Relaxed structures: Cd4S2SeTe

In Cd4S2SeTe, every Cd atom was replaced by Mg, Hg or Pb. Each began in the structure of Cd4S2SeTe, and the atoms and the lattice relaxed within its symmetry.

Cd4S2SeTe (Cm), relaxed in r2SCAN (our DFT code):
{"group": "Cm", "cell": {"a": 15.944, "b": 4.333, "c": 7.464, "beta": 117.75}, "sites": [["Cd", "2a", 0.015, 0, 0.37], ["Cd", "2a", 0.2413, 0, 0.9044], ["Cd", "2a", 0.2513, 0.5, 0.4192], ["Cd", "2a", 0.4927, 0, 0.8063], ["S", "2a", 0.1959, 0, 0.5264], ["S", "2a", 0.4353, 0.5, 0.5994], ["Se", "2a", 0.1812, 0.5, 0.0142], ["Te", "2a", 0.4391, 0, 0.1118]]}

Cd4S2SeTe (Cm), relaxed in optB88-vdW (CP2K):
{"group": "Cm", "cell": {"a": 16.182, "b": 4.387, "c": 7.562, "beta": 117.58}, "sites": [["Cd", "2a", 0.0155, 0, 0.3692], ["Cd", "2a", 0.2411, 0, 0.9046], ["Cd", "2a", 0.252, 0.5, 0.42], ["Cd", "2a", 0.4928, 0, 0.8066], ["S", "2a", 0.1959, 0, 0.5266], ["S", "2a", 0.4354, 0.5, 0.5988], ["Se", "2a", 0.1807, 0.5, 0.0147], ["Te", "2a", 0.4384, 0, 0.1112]]}

Mg4S2SeTe (Cm), relaxed in PBEsol (our DFT code):
{"group": "Cm", "cell": {"a": 15.298, "b": 4.215, "c": 7.258, "beta": 117.93}, "sites": [["Mg", "2a", 0.0157, 0, 0.3764], ["Mg", "2a", 0.2393, 0, 0.9], ["Mg", "2a", 0.2496, 0.5, 0.4176], ["Mg", "2a", 0.4917, 0, 0.8015], ["S", "2a", 0.1977, 0, 0.5282], ["S", "2a", 0.4352, 0.5, 0.6007], ["Se", "2a", 0.1815, 0.5, 0.0123], ["Te", "2a", 0.4411, 0, 0.1151]]}

Pb4S2SeTe (Cm), unstable to distortion according to a learned potential, relaxed in PBEsol (our DFT code) (doubtful):
{"group": "Cm", "cell": {"a": 15.521, "b": 4.681, "c": 9.577, "beta": 128.03}, "sites": [["Pb", "2a", 0.0237, 0, 0.6696], ["Pb", "2a", 0.0338, 0.5, 0.211], ["Pb", "2a", 0.2715, 0, 0.6019], ["Pb", "2a", 0.2911, 0.5, 0.1318], ["S", "2a", 0.0322, 0, 0.3686], ["S", "2a", 0.2817, 0.5, 0.4444], ["Se", "2a", 0.2822, 0, 0.939], ["Te", "2a", 0.0321, 0.5, 0.8818]]}

Pb4S2SeTe (Cm), unstable to distortion according to a learned potential, relaxed in optB88-vdW (CP2K) (doubtful: it relaxed to a cell whose proportions differ from the given one's by over 8%):
{"group": "Cm", "cell": {"a": 16.294, "b": 4.502, "c": 10.236, "beta": 128.82}, "sites": [["Pb", "2a", 0.0131, 0, 0.6574], ["Pb", "2a", 0.0265, 0.5, 0.1982], ["Pb", "2a", 0.268, 0, 0.602], ["Pb", "2a", 0.2867, 0.5, 0.1287], ["S", "2a", 0.0394, 0, 0.3769], ["S", "2a", 0.2866, 0.5, 0.4509], ["Se", "2a", 0.2904, 0, 0.9484], ["Te", "2a", 0.0375, 0.5, 0.8858]]}

Hg4S2SeTe (Cm), held on the lattice of Cd4S2SeTe, relaxed in PBEsol (our DFT code):
{"group": "Cm", "cell": {"a": 15.797, "b": 4.289, "c": 7.397, "beta": 117.72}, "sites": [["Hg", "2a", 0.0226, 0, 0.3697], ["Hg", "2a", 0.2415, 0, 0.9152], ["Hg", "2a", 0.2515, 0.5, 0.4148], ["Hg", "2a", 0.4839, 0, 0.7983], ["S", "2a", 0.2014, 0, 0.5358], ["S", "2a", 0.4359, 0.5, 0.5915], ["Se", "2a", 0.176, 0.5, 0.0119], ["Te", "2a", 0.4389, 0, 0.1145]]}

Hg4S2SeTe (Cm), held on the lattice of Cd4S2SeTe, relaxed in r2SCAN (our DFT code):
{"group": "Cm", "cell": {"a": 15.944, "b": 4.333, "c": 7.464, "beta": 117.75}, "sites": [["Hg", "2a", 0.0247, 0, 0.3692], ["Hg", "2a", 0.2407, 0, 0.9168], ["Hg", "2a", 0.2525, 0.5, 0.4127], ["Hg", "2a", 0.4811, 0, 0.7979], ["S", "2a", 0.2028, 0, 0.5369], ["S", "2a", 0.4367, 0.5, 0.5915], ["Se", "2a", 0.1748, 0.5, 0.0106], ["Te", "2a", 0.4383, 0, 0.1162]]}
